Relaxed structures: ZrPtSn

In ZrPtSn, every Sn atom was replaced by Si or Pb. Each began in the structure of ZrPtSn, and the atoms and the lattice relaxed within its symmetry.

ZrPtSn (F-43m), relaxed in r2SCAN:
{"group": "F-43m", "cell": {"a": 6.378}, "sites": [["Pt", "4c", 0.25, 0.25, 0.25], ["Sn", "4b", 0, 0, 0.5], ["Zr", "4a", 0, 0, 0]]}

ZrPtSi (F-43m), relaxed in r2SCAN:
{"group": "F-43m", "cell": {"a": 6.107}, "sites": [["Pt", "4c", 0.25, 0.25, 0.25], ["Si", "4b", 0, 0, 0.5], ["Zr", "4a", 0, 0, 0]]}

ZrPtPb (F-43m), held on the lattice of ZrPtSn, relaxed in r2SCAN:
{"group": "F-43m", "cell": {"a": 6.378}, "sites": [["Pb", "4b", 0, 0, 0.5], ["Pt", "4c", 0.25, 0.25, 0.25], ["Zr", "4a", 0, 0, 0]]}

ZrPtPb (F-43m), held on the lattice of ZrPtSn, relaxed in PBEsol:
{"group": "F-43m", "cell": {"a": 6.336}, "sites": [["Pb", "4b", 0, 0, 0.5], ["Pt", "4c", 0.25, 0.25, 0.25], ["Zr", "4a", 0, 0, 0]]}
